Relaxed structures: Ru2Ni

In Ru2Ni, every Ni atom was replaced by Co, Rh or Pt. Each began in the structure of Ru2Ni, and the atoms and the lattice relaxed within its symmetry.

Ru2Ni (C2/c), relaxed in r2SCAN:
{"group": "C2/c", "cell": {"a": 7.85, "b": 4.537, "c": 5.034, "beta": 122.99}, "sites": [["Ni", "4e", 0, 0.0826, 0.75], ["Ru", "8f", 0.1695, 0.4136, 0.25]]}

Ru2Ni (C2/c), relaxed in PBEsol:
{"group": "C2/c", "cell": {"a": 7.821, "b": 4.519, "c": 5.013, "beta": 122.95}, "sites": [["Ni", "4e", 0, 0.0827, 0.75], ["Ru", "8f", 0.1692, 0.4139, 0.2501]]}

Ru2Ni (C2/c), relaxed in r2SCAN+rVV10:
{"group": "C2/c", "cell": {"a": 7.828, "b": 4.524, "c": 5.021, "beta": 122.98}, "sites": [["Ni", "4e", 0, 0.0826, 0.75], ["Ru", "8f", 0.1695, 0.4136, 0.2499]]}

Ru2Ni (C2/c), relaxed in HSE06:
{"group": "C2/c", "cell": {"a": 7.79, "b": 4.508, "c": 5.019, "beta": 123.05}, "sites": [["Ni", "4e", 0, 0.0835, 0.75], ["Ru", "8f", 0.17, 0.4133, 0.25]]}

Ru2Co (C2/c), spin-polarized, relaxed in r2SCAN:
{"group": "C2/c", "cell": {"a": 7.881, "b": 4.564, "c": 4.991, "beta": 122.45}, "sites": [["Co", "4e", 0, 0.081, 0.75], ["Ru", "8f", 0.1683, 0.4136, 0.2485]]}

Ru2Co (C2/c), spin-polarized, relaxed in PBEsol:
{"group": "C2/c", "cell": {"a": 7.815, "b": 4.529, "c": 4.953, "beta": 122.91}, "sites": [["Co", "4e", 0, 0.0816, 0.75], ["Ru", "8f", 0.1695, 0.4133, 0.2492]]}

Ru2Co (C2/c), spin-polarized, relaxed in r2SCAN+rVV10:
{"group": "C2/c", "cell": {"a": 7.857, "b": 4.551, "c": 4.978, "beta": 122.45}, "sites": [["Co", "4e", 0, 0.081, 0.75], ["Ru", "8f", 0.1683, 0.4135, 0.2485]]}

Ru2Rh (C2/c), relaxed in PBEsol:
{"group": "C2/c", "cell": {"a": 8.07, "b": 4.662, "c": 5.048, "beta": 122.39}, "sites": [["Rh", "4e", 0, 0.0839, 0.75], ["Ru", "8f", 0.1665, 0.4172, 0.2505]]}

Ru2Rh (C2/c), relaxed in r2SCAN+rVV10:
{"group": "C2/c", "cell": {"a": 8.086, "b": 4.671, "c": 5.055, "beta": 122.4}, "sites": [["Rh", "4e", 0, 0.084, 0.75], ["Ru", "8f", 0.1665, 0.4172, 0.2506]]}

Ru2Rh (C2/c), relaxed in HSE06:
{"group": "C2/c", "cell": {"a": 8.048, "b": 4.656, "c": 5.035, "beta": 122.51}, "sites": [["Rh", "4e", 0, 0.0851, 0.75], ["Ru", "8f", 0.1664, 0.4173, 0.2515]]}

Ru2Pt (C2/c), relaxed in r2SCAN:
{"group": "C2/c", "cell": {"a": 8.185, "b": 4.725, "c": 5.162, "beta": 122.32}, "sites": [["Pt", "4e", 0, 0.0879, 0.75], ["Ru", "8f", 0.1666, 0.4169, 0.2531]]}

Ru2Pt (C2/c), relaxed in PBEsol:
{"group": "C2/c", "cell": {"a": 8.145, "b": 4.703, "c": 5.142, "beta": 122.33}, "sites": [["Pt", "4e", 0, 0.0877, 0.75], ["Ru", "8f", 0.1665, 0.4168, 0.2529]]}

Ru2Pt (C2/c), relaxed in r2SCAN+rVV10:
{"group": "C2/c", "cell": {"a": 8.16, "b": 4.711, "c": 5.148, "beta": 122.32}, "sites": [["Pt", "4e", 0, 0.0877, 0.75], ["Ru", "8f", 0.1666, 0.4169, 0.253]]}

Ru2Pt (C2/c), relaxed in HSE06:
{"group": "C2/c", "cell": {"a": 8.145, "b": 4.693, "c": 5.132, "beta": 122.46}, "sites": [["Pt", "4e", 0, 0.0889, 0.75], ["Ru", "8f", 0.1674, 0.4167, 0.2543]]}

Ru2Rh (C2/c), held on the lattice of Ru2Ni, relaxed in r2SCAN:
{"group": "C2/c", "cell": {"a": 7.85, "b": 4.537, "c": 5.034, "beta": 122.98}, "sites": [["Rh", "4e", 0, 0.0844, 0.75], ["Ru", "8f", 0.1667, 0.4166, 0.2505]]}

Ru2Rh (C2/c), held on the lattice of Ru2Ni, relaxed in PBEsol:
{"group": "C2/c", "cell": {"a": 7.821, "b": 4.519, "c": 5.013, "beta": 122.95}, "sites": [["Rh", "4e", 0, 0.0842, 0.75], ["Ru", "8f", 0.1667, 0.4167, 0.2504]]}

Ru2Rh (C2/c), held on the lattice of Ru2Ni, relaxed in r2SCAN+rVV10:
{"group": "C2/c", "cell": {"a": 7.828, "b": 4.524, "c": 5.021, "beta": 122.99}, "sites": [["Rh", "4e", 0, 0.0844, 0.75], ["Ru", "8f", 0.1668, 0.4166, 0.2505]]}

Ru2Rh (C2/c), held on the lattice of Ru2Ni, relaxed in HSE06:
{"group": "C2/c", "cell": {"a": 7.79, "b": 4.509, "c": 5.02, "beta": 123.06}, "sites": [["Rh", "4e", 0, 0.0855, 0.75], ["Ru", "8f", 0.1669, 0.4165, 0.2511]]}
